Relaxed structures: HfCo2P2

In HfCo2P2, every Co atom was replaced by Rh or Pt. Each began in the structure of HfCo2P2, and the atoms and the lattice relaxed within its symmetry.

HfCo2P2 (P-3m1), relaxed in PBEsol (VASP):
{"group": "P-3m1", "cell": {"a": 3.632, "c": 5.898}, "sites": [["Co", "2d", "1/3", "2/3", 0.359], ["Hf", "1a", 0, 0, 0], ["P", "2d", "1/3", "2/3", 0.7297]]}

HfCo2P2 (P-3m1), relaxed in rMS-RPBEl (VASP):
{"group": "P-3m1", "cell": {"a": 3.65, "c": 5.918}, "sites": [["Co", "2d", "1/3", "2/3", 0.3595], ["Hf", "1a", 0, 0, 0], ["P", "2d", "1/3", "2/3", 0.7296]]}

HfRh2P2 (P-3m1), relaxed in PBEsol (VASP):
{"group": "P-3m1", "cell": {"a": 3.833, "c": 5.983}, "sites": [["Hf", "1a", 0, 0, 0], ["P", "2d", "1/3", "2/3", 0.75], ["Rh", "2d", "1/3", "2/3", 0.352]]}

HfRh2P2 (P-3m1), relaxed in rMS-RPBEl (VASP):
{"group": "P-3m1", "cell": {"a": 3.855, "c": 6.003}, "sites": [["Hf", "1a", 0, 0, 0], ["P", "2d", "1/3", "2/3", 0.7494], ["Rh", "2d", "1/3", "2/3", 0.3524]]}

HfPt2P2 (P-3m1), unstable to distortion according to a learned potential, relaxed in PBEsol (VASP):
{"group": "P-3m1", "cell": {"a": 4.01, "c": 5.872}, "sites": [["Hf", "1a", 0, 0, 0], ["P", "2d", "1/3", "2/3", 0.7444], ["Pt", "2d", "1/3", "2/3", 0.32]]}

HfPt2P2 (P-3m1), unstable to distortion according to a learned potential, relaxed in rMS-RPBEl (VASP):
{"group": "P-3m1", "cell": {"a": 4.048, "c": 5.877}, "sites": [["Hf", "1a", 0, 0, 0], ["P", "2d", "1/3", "2/3", 0.7298], ["Pt", "2d", "1/3", "2/3", 0.3053]]}

HfRh2P2 (P-3m1), held on the lattice of HfCo2P2, relaxed in r2SCAN (VASP):
{"group": "P-3m1", "cell": {"a": 3.648, "c": 5.918}, "sites": [["Hf", "1a", 0, 0, 0], ["P", "2d", "1/3", "2/3", 0.7557], ["Rh", "2d", "1/3", "2/3", 0.355]]}

HfRh2P2 (P-3m1), held on the lattice of HfCo2P2, relaxed in PBEsol (VASP):
{"group": "P-3m1", "cell": {"a": 3.632, "c": 5.898}, "sites": [["Hf", "1a", 0, 0, 0], ["P", "2d", "1/3", "2/3", 0.7567], ["Rh", "2d", "1/3", "2/3", 0.3557]]}

HfRh2P2 (P-3m1), held on the lattice of HfCo2P2, relaxed in rMS-RPBEl (VASP):
{"group": "P-3m1", "cell": {"a": 3.65, "c": 5.918}, "sites": [["Hf", "1a", 0, 0, 0], ["P", "2d", "1/3", "2/3", 0.7561], ["Rh", "2d", "1/3", "2/3", 0.356]]}
